Relaxed structures: Al2HfN2

In Al2HfN2, a fraction x of the Al atoms was replaced by Y. Every composition used one cell of 10 atoms with 4 of these sites, and the atoms and the lattice relaxed.

Al2HfN2 (C2/m), relaxed in BEEF-vdW (VASP):
{"group": "C2/m", "cell": {"a": 5.192, "b": 3.003, "c": 7.6, "beta": 103.18}, "sites": [["Al", "4i", 0.2179, 0, 0.6534], ["Hf", "2a", 0, 0, 0], ["N", "4i", 0.0957, 0.5, 0.7882]]}

YAl3Hf2N4 (Cm), relaxed in rVV10 (our DFT code):
{"group": "Cm", "cell": {"a": 15.759, "b": 3.152, "c": 5.417, "beta": 96.24}, "sites": [["Al", "2a", 0.1605, 0.5, 0.8974], ["Al", "2a", 0.1642, 0, 0.3741], ["Al", "2a", 0.336, 0.5, 0.6166], ["Hf", "2a", 0.0019, 0.5, 0.5009], ["Hf", "2a", 0.4954, 0.5, 0.0026], ["N", "2a", 0.089, 0.5, 0.1923], ["N", "2a", 0.1017, 0, 0.6924], ["N", "2a", 0.4124, 0, 0.7853], ["N", "2a", 0.4164, 0.5, 0.3271], ["Y", "2a", 0.3224, 0, 0.1112]]}

YAl3Hf2N4 (Cm), relaxed in BEEF-vdW (VASP):
{"group": "Cm", "cell": {"a": 15.619, "b": 3.132, "c": 5.391, "beta": 96.23}, "sites": [["Al", "2a", 0.1647, 0, 0.3835], ["Al", "2a", 0.3356, 0.5, 0.626], ["Al", "2a", 0.3393, 0, 0.1032], ["Hf", "2a", 0.0048, 0, 0.997], ["Hf", "2a", 0.4981, 0, 0.4994], ["N", "2a", 0.083, 0, 0.6721], ["N", "2a", 0.0866, 0.5, 0.2145], ["N", "2a", 0.3993, 0.5, 0.308], ["N", "2a", 0.4115, 0, 0.8077], ["Y", "2a", 0.1771, 0.5, 0.8887]]}

YAl3Hf2N4 (Cm), relaxed in HSE06+D3(BJ) (our DFT code):
{"group": "Cm", "cell": {"a": 15.254, "b": 3.081, "c": 5.318, "beta": 96.98}, "sites": [["Al", "2a", 0.1603, 0.5, 0.8976], ["Al", "2a", 0.1665, 0, 0.3818], ["Al", "2a", 0.3345, 0.5, 0.6101], ["Hf", "2a", 0.0019, 0.5, 0.5006], ["Hf", "2a", 0.4956, 0.5, 0.004], ["N", "2a", 0.0911, 0.5, 0.1974], ["N", "2a", 0.101, 0, 0.6967], ["N", "2a", 0.4113, 0, 0.7808], ["N", "2a", 0.4147, 0.5, 0.3263], ["Y", "2a", 0.323, 0, 0.1048]]}

YAlHfN2 (C2/m), relaxed in rVV10 (our DFT code):
{"group": "C2/m", "cell": {"a": 16.716, "b": 3.189, "c": 5.523, "beta": 102.55}, "sites": [["Al", "4i", 0.1004, 0, 0.8118], ["Hf", "4i", 0.2465, 0, 0.2542], ["N", "4i", 0.1683, 0.5, 0.0156], ["N", "4i", 0.1702, 0, 0.5448], ["Y", "4i", 0.0711, 0.5, 0.3033]]}

YAlHfN2 (C2/m), relaxed in BEEF-vdW (VASP):
{"group": "C2/m", "cell": {"a": 16.642, "b": 3.169, "c": 5.49, "beta": 102.45}, "sites": [["Al", "4i", 0.1011, 0, 0.8127], ["Hf", "4i", 0.2465, 0, 0.2543], ["N", "4i", 0.1691, 0.5, 0.0163], ["N", "4i", 0.1709, 0, 0.5453], ["Y", "4i", 0.0712, 0.5, 0.3033]]}

YAlHfN2 (C2/m), relaxed in HSE06+D3(BJ) (our DFT code):
{"group": "C2/m", "cell": {"a": 16.321, "b": 3.119, "c": 5.411, "beta": 102.67}, "sites": [["Al", "4i", 0.1012, 0.5, 0.3131], ["Hf", "4i", 0.2462, 0.5, 0.7547], ["N", "4i", 0.1676, 0, 0.5144], ["N", "4i", 0.169, 0.5, 0.0433], ["Y", "4i", 0.0715, 0, 0.8052]]}

Y3AlHf2N4 (Cm), relaxed in rVV10 (our DFT code):
{"group": "Cm", "cell": {"a": 17.051, "b": 3.281, "c": 5.771, "beta": 100.27}, "sites": [["Al", "2a", 0.1649, 0.5, 0.8426], ["Hf", "2a", 0.0008, 0.5, 0.5123], ["Hf", "2a", 0.4958, 0.5, 0.0165], ["N", "2a", 0.0693, 0.5, 0.2188], ["N", "2a", 0.0847, 0, 0.7301], ["N", "2a", 0.4261, 0.5, 0.3111], ["N", "2a", 0.4284, 0, 0.8076], ["Y", "2a", 0.1612, 0, 0.3683], ["Y", "2a", 0.3286, 0, 0.092], ["Y", "2a", 0.3401, 0.5, 0.6007]]}

Y3AlHf2N4 (Cm), relaxed in BEEF-vdW (VASP):
{"group": "Cm", "cell": {"a": 16.979, "b": 3.262, "c": 5.734, "beta": 100.24}, "sites": [["Al", "2a", 0.1642, 0.5, 0.8429], ["Hf", "2a", 0.0009, 0.5, 0.5119], ["Hf", "2a", 0.4956, 0.5, 0.0168], ["N", "2a", 0.069, 0.5, 0.2181], ["N", "2a", 0.0842, 0, 0.7302], ["N", "2a", 0.4267, 0.5, 0.3116], ["N", "2a", 0.4289, 0, 0.8078], ["Y", "2a", 0.161, 0, 0.3677], ["Y", "2a", 0.3291, 0, 0.092], ["Y", "2a", 0.3405, 0.5, 0.601]]}

Y3AlHf2N4 (Cm), relaxed in HSE06+D3(BJ) (our DFT code):
{"group": "Cm", "cell": {"a": 16.671, "b": 3.219, "c": 5.628, "beta": 100.35}, "sites": [["Al", "2a", 0.1623, 0.5, 0.8539], ["Hf", "2a", 0.0004, 0.5, 0.5102], ["Hf", "2a", 0.4961, 0.5, 0.0145], ["N", "2a", 0.0711, 0.5, 0.2163], ["N", "2a", 0.0854, 0, 0.7318], ["N", "2a", 0.4254, 0.5, 0.3078], ["N", "2a", 0.4281, 0, 0.8049], ["Y", "2a", 0.1617, 0, 0.3743], ["Y", "2a", 0.3291, 0, 0.0883], ["Y", "2a", 0.3404, 0.5, 0.5979]]}

Y2HfN2 (C2/m), relaxed in r2SCAN+D3(BJ) (our DFT code):
{"group": "C2/m", "cell": {"a": 5.81, "b": 3.357, "c": 8.645, "beta": 102.37}, "sites": [["Hf", "2a", 0, 0, 0], ["N", "4i", 0.1206, 0.5, 0.8553], ["Y", "4i", 0.2338, 0, 0.689]]}

Y2HfN2 (C2/m), relaxed in rVV10 (our DFT code):
{"group": "C2/m", "cell": {"a": 5.873, "b": 3.392, "c": 8.737, "beta": 102.76}, "sites": [["Hf", "2a", 0, 0, 0], ["N", "4i", 0.1188, 0.5, 0.8542], ["Y", "4i", 0.2303, 0, 0.6865]]}

Y2HfN2 (C2/m), relaxed in BEEF-vdW (VASP):
{"group": "C2/m", "cell": {"a": 5.842, "b": 3.375, "c": 8.699, "beta": 102.7}, "sites": [["Hf", "2a", 0, 0, 0], ["N", "4i", 0.1193, 0.5, 0.8552], ["Y", "4i", 0.231, 0, 0.6878]]}

Y2HfN2 (C2/m), relaxed in HSE06+D3(BJ) (our DFT code):
{"group": "C2/m", "cell": {"a": 5.755, "b": 3.325, "c": 8.54, "beta": 102.47}, "sites": [["Hf", "2a", 0, 0, 0], ["N", "4i", 0.1196, 0.5, 0.8529], ["Y", "4i", 0.233, 0, 0.6882]]}
